Relaxed structures: ScOF

Films of ScOF with (010) faces were cut to different thicknesses. Each has the bulk's composition, and bare surfaces. The in-plane lattice was held at the bulk's, and all atoms relaxed.

ScOF (P21/c), relaxed in r2SCAN (VASP):
{"group": "P2_1/c", "cell": {"a": 5.184, "b": 5.159, "c": 5.252, "beta": 99.81}, "sites": [["F", "4e", 0.0578, 0.6731, 0.3412], ["O", "4e", 0.4556, 0.2462, 0.4878], ["Sc", "4e", 0.3079, 0.5275, 0.7123]]}

ScOF (P21/c), relaxed in PBEsol (GPAW):
{"group": "P2_1/c", "cell": {"a": 5.143, "b": 5.117, "c": 5.205, "beta": 99.99}, "sites": [["F", "4e", 0.0577, 0.6727, 0.3408], ["O", "4e", 0.4554, 0.2461, 0.4881], ["Sc", "4e", 0.308, 0.5286, 0.7119]]}

The (010) surface of ScOF (P21/c), 5.1 Å film, relaxed in r2SCAN (VASP):
12
Lattice="5.2515 0.0064 0 -0.8884 5.1064 0 0 0 17.8461" pbc="T T F"
F 1.596 0.471 6.915
Sc 3.329 1.572 6.882
O 4.73 2.687 7.582
O 2.209 2.807 7.715
F 4.21 0.254 8.177
Sc 0.8 1.617 8.672
Sc 3.563 3.496 9.174
F 0.153 4.859 9.669
O 2.154 2.305 10.131
O -0.367 2.426 10.264
F 2.767 4.642 10.931
Sc 1.034 3.541 10.964

The (010) surface of ScOF (P21/c), 5.1 Å film, relaxed in PBEsol (GPAW):
12
Lattice="5.2048 -0.0025 0 -0.8892 5.0648 0 0 0 17.8461" pbc="T T F"
F 1.581 0.47 6.911
Sc 3.298 1.562 6.893
O 4.689 2.672 7.594
O 2.185 2.784 7.727
F 4.171 0.248 8.173
Sc 0.787 1.601 8.672
Sc 3.529 3.461 9.175
F 0.145 4.814 9.673
O 2.13 2.278 10.12
O -0.374 2.39 10.252
F 2.735 4.592 10.935
Sc 1.017 3.501 10.953

The (010) surface of ScOF (P21/c), 7.7 Å film, relaxed in r2SCAN (VASP):
18
Lattice="5.2515 0.0064 0 -0.8884 5.1064 0 0 0 20.4126" pbc="T T F"
Sc 3.377 1.589 6.846
F 1.663 0.472 6.907
O 4.782 2.681 7.563
O 2.248 2.791 7.736
F 4.288 0.231 8.048
Sc 0.851 1.602 8.697
Sc 3.591 3.524 9.11
F 0.108 4.799 9.684
O 2.216 2.306 10.205
O 4.842 2.309 10.208
F 2.734 4.802 10.729
Sc 0.966 3.52 11.303
Sc 3.476 1.606 11.715
F 1.663 0.228 12.364
O -0.378 2.788 12.677
O 2.156 2.678 12.85
F 4.289 0.475 13.506
Sc 0.751 1.586 13.566

The (010) surface of ScOF (P21/c), 7.7 Å film, relaxed in PBEsol (GPAW):
18
Lattice="5.2048 -0.0025 0 -0.8892 5.0648 0 0 0 20.4126" pbc="T T F"
F 1.645 0.468 6.902
Sc 3.344 1.575 6.864
O -0.465 2.662 7.587
O 2.222 2.764 7.753
F 4.245 0.221 8.052
Sc 0.838 1.585 8.705
Sc 3.557 3.483 9.119
F 0.099 4.757 9.682
O 2.194 2.277 10.202
O 4.796 2.275 10.211
F 2.702 4.755 10.73
Sc 0.955 3.485 11.293
Sc 3.441 1.583 11.708
F 1.642 0.222 12.361
O -0.38 2.765 12.66
O 2.137 2.661 12.826
F 4.247 0.467 13.51
Sc 0.742 1.576 13.549
